Crystal record: La2TiAlSe6 (P4/mmm)

This crystal was derived from La2TiAlO6 (P4/mmm; itself made from LaAlO3 by substitution) by replacing O by Se.

Structure relaxed by PBEsol in the program VASP. Relaxed separately: the machine-learned potential MACE-MPA-0 and PBE (our DFT code).

Computing times, on virtual CPUs of a shared Intel Xeon (Granite Rapids) server
Method | k-points | One run
PBEsol (VASP) | 7×7×4 | not given
PBE (our DFT code) | 7×7×4 | 38 s on 1 CPU
r2SCAN (our DFT code) | 7×7×4 | 3.9 min on 2 CPUs
MACE-MPA-0 | n/a | under 1 s on 1 CPU
One run is the wall time to compute the 10-atom cell from scratch, at fixed geometry with those k-points, plus any analysis of its bands, orbitals and charges, which differs between methods.

A machine-learned potential finds that this structure, once disturbed, distorts and gains at least 258 meV per atom. The density of states is a broadened average over interpolated bands, and can be 20% or more from the value at the Fermi level itself.

The crystal is tetragonal, P4/mmm (No. 123), with a = 4.880 Å, c = 9.814 Å. Its sites are Se 2f (0, 1/2, 0), 2g (0, 0, 0.247), 2e (0, 1/2, 1/2); Al 1a (0, 0, 0); Ti 1b (0, 0, 1/2); La 2h (1/2, 1/2, 0.246).

Property | PBEsol | MACE-MPA-0 | PBE
Formation energy (eV/atom) | −1.229 | −1.240 | −1.211
Volume per atom (Å³) | 23.37 | 24.06 | 24.39
Density of states at E_F (states/eV per atom) | 0.51 | n/a | 0.54

It has no band gap in PBEsol.

At 0 K, MACE-MPA-0 finds it unstable, with imaginary vibration at the zone centre (down to 61i cm⁻¹).